Relaxed structures: Co2GaGe

Superlattices of Co2GaGe and Co2LiGe were built with (001) interfaces. Each has n planes of Ga and then n of Li, and n was varied. Indices refer to the conventional cell of the ordered crystal (Fm-3m). Each stands free: its atoms and lattice relaxed, so the two kinds of layer share one in-plane lattice. The two pure crystals are given unstrained, in the same structure.

Co2GaGe (Fm-3m), spin-polarized, relaxed in optPBE-vdW (VASP):
{"group": "Fm-3m", "cell": {"a": 5.819}, "sites": [["Co", "8c", 0.25, 0.25, 0.25], ["Ga", "4a", 0, 0, 0], ["Ge", "4b", 0, 0, 0.5]]}

Co4LiGaGe2 (P4/mmm), 1 + 1 superlattice, relaxed in WC (GPAW):
{"group": "P4/mmm", "cell": {"a": 4.004, "c": 5.616}, "sites": [["Co", "4i", 0, 0.5, 0.2529], ["Ga", "1d", 0.5, 0.5, 0.5], ["Ge", "1b", 0, 0, 0.5], ["Ge", "1c", 0.5, 0.5, 0], ["Li", "1a", 0, 0, 0]]}

Co4LiGaGe2 (P4/mmm), 1 + 1 superlattice, relaxed in optPBE-vdW (VASP):
{"group": "P4/mmm", "cell": {"a": 4.05, "c": 5.677}, "sites": [["Co", "4i", 0, 0.5, 0.2535], ["Ga", "1d", 0.5, 0.5, 0.5], ["Ge", "1b", 0, 0, 0.5], ["Ge", "1c", 0.5, 0.5, 0], ["Li", "1a", 0, 0, 0]]}

Co4LiGaGe2 (P4/mmm), 1 + 1 superlattice, relaxed in r2SCAN (GPAW):
{"group": "P4/mmm", "cell": {"a": 3.994, "c": 5.62}, "sites": [["Co", "4i", 0, 0.5, 0.2534], ["Ga", "1d", 0.5, 0.5, 0.5], ["Ge", "1b", 0, 0, 0.5], ["Ge", "1c", 0.5, 0.5, 0], ["Li", "1a", 0, 0, 0]]}

Co4LiGaGe2 (P4/nmm), 2 + 2 superlattice, spin-polarized, relaxed in optPBE-vdW (VASP):
{"group": "P4/nmm", "origin": 2, "cell": {"a": 4.064, "c": 11.29}, "sites": [["Co", "2a", 0.25, 0.75, 0], ["Co", "2b", 0.25, 0.75, 0.5], ["Co", "4f", 0.25, 0.75, 0.2498], ["Ga", "2c", 0.25, 0.25, 0.8741], ["Ge", "2c", 0.25, 0.25, 0.1336], ["Ge", "2c", 0.25, 0.25, 0.616], ["Li", "2c", 0.25, 0.25, 0.3755]]}

Co4LiGaGe2 (P4/nmm), 2 + 2 superlattice, spin-polarized, relaxed in r2SCAN (GPAW) (doubtful):
{"group": "P4/nmm", "origin": 2, "cell": {"a": 4.027, "c": 11.142}, "sites": [["Co", "2a", 0.25, 0.75, 0], ["Co", "2b", 0.25, 0.75, 0.5], ["Co", "4f", 0.25, 0.75, 0.2497], ["Ga", "2c", 0.25, 0.25, 0.874], ["Ge", "2c", 0.25, 0.25, 0.1331], ["Ge", "2c", 0.25, 0.25, 0.6177], ["Li", "2c", 0.25, 0.25, 0.3753]]}

Co2LiGe (Fm-3m), relaxed in PBEsol (VASP):
{"group": "Fm-3m", "cell": {"a": 5.527}, "sites": [["Co", "8c", 0.25, 0.25, 0.25], ["Ge", "4b", 0, 0, 0.5], ["Li", "4a", 0, 0, 0]]}

Co2LiGe (Fm-3m), relaxed in WC (GPAW):
{"group": "Fm-3m", "cell": {"a": 5.557}, "sites": [["Co", "8c", 0.25, 0.25, 0.25], ["Ge", "4b", 0, 0, 0.5], ["Li", "4a", 0, 0, 0]]}

Co2LiGe (Fm-3m), relaxed in optPBE-vdW (VASP):
{"group": "Fm-3m", "cell": {"a": 5.616}, "sites": [["Co", "8c", 0.25, 0.25, 0.25], ["Ge", "4b", 0, 0, 0.5], ["Li", "4a", 0, 0, 0]]}

Co2LiGe (Fm-3m), relaxed in r2SCAN (GPAW):
{"group": "Fm-3m", "cell": {"a": 5.558}, "sites": [["Co", "8c", 0.25, 0.25, 0.25], ["Ge", "4b", 0, 0, 0.5], ["Li", "4a", 0, 0, 0]]}
